RbV4O10 (C2/m)

The starting structure is Materials Project mp-753320.

VASP relaxed the atoms and the lattice in PBE+U, with PBE PAW potentials (O, V_pv, Rb_sv), a 520 eV cutoff, Gaussian smearing of 0.05 eV, U = 3.25 eV on V d and 7×7×2 k-points along the computed cell's own vectors. r2SCAN was run once at that geometry, with no U, from the same starting spins. The spins are collinear and spin–orbit coupling is left out, so no moment has an orbital part. An atom's moment is the part within a sphere round it, so the atoms' moments needn't add up to the cell's. In a test, such moments on V to Ni lay typically 0.2 to 0.4 μB from measured ordered moments. In a test, a search of spin orders like the one below ended with antiparallel spins for three in four known antiferromagnets, and with parallel ones for seven in eight ferromagnets.

Computing times, on virtual CPUs of a shared Intel Xeon server
Method | k-points | Work | Runs | Total CPU time
PBE+U (VASP) | 7×7×2 | 1 cell of 15 atoms, relaxed | 6 | 2.3 h
r2SCAN (VASP) | 7×7×2 | 1 cell of 15 atoms, fixed geometry | 1 | 62 min
A total includes any relaxation, mostly from another method's geometry, and further runs for band edges, spin states, other properties or references, whose cells and meshes can differ.

A machine-learned potential finds that the relaxed structure, once disturbed, distorts and gains about 8 meV per atom or more. In a metal, r2SCAN tends to overstate moments. The PBE+U formation energy is against the pure elements, each relaxed by the same method but with no U on V. It includes the fitted corrections of Wang et al. (2021) that the Materials Project uses: −0.687 eV for each O and −1.700 eV for each V. In a test on known compounds, such values lay typically 0.05 eV per atom from measured enthalpies, and over 0.18 in one case of ten. It doesn't show whether the crystal is stable against other compounds.

Property | Method and value
Net spin moment of the 15-atom cell | PBE+U gives 1.00 μB, r2SCAN gives 1.00 μB
Formation energy | PBE+U gives −2.364 eV/atom
Volume | PBE+U gives 14.53 Å³ per atom

In PBE+U the state given has parallel spins, and no gap or one of under 0.1 eV. Its spins started with sizes of 3 μB on V. The crystal was first relaxed from a start with parallel spins, and one other pattern of signs was then tried at that geometry. The first state is the one given. The other had antiparallel spins that cancel, and lay within 1 meV per atom of V of it, above or below. So small a difference leaves the true order open. The relaxation kept the symmetry of the atoms and their starting spins. Any distortions of under 0.02 Å were then averaged out.

The crystal is monoclinic, C2/m (No. 12), with a = 11.740 Å, b = 3.720 Å, c = 10.161 Å, β = 100.7°. These and the sites are of the conventional cell, and the computed one has 15 atoms.

Element | Site | Position | Spin moment in PBE+U (μB) | Spin moment in r2SCAN (μB)
O | 4i | 0.0652, 0, 0.9070 | −0.07 | −0.06
O | 4i | 0.0982, 0, 0.3157 | −0.02 | −0.02
O | 4i | 0.1589, 0, 0.6802 | −0.06 | −0.06
O | 4i | 0.6212, 0, 0.1278 | −0.02 | −0.01
O | 4i | 0.2579, 0, 0.1162 | −0.04 | −0.02
V | 4i | 0.0888, 0, 0.1533 | 0.18 | 0.21
V | 4i | 0.7940, 0, 0.1583 | 0.51 | 0.43
Rb | 2d | 0, 1/2, 1/2 | 0.00 | 0.00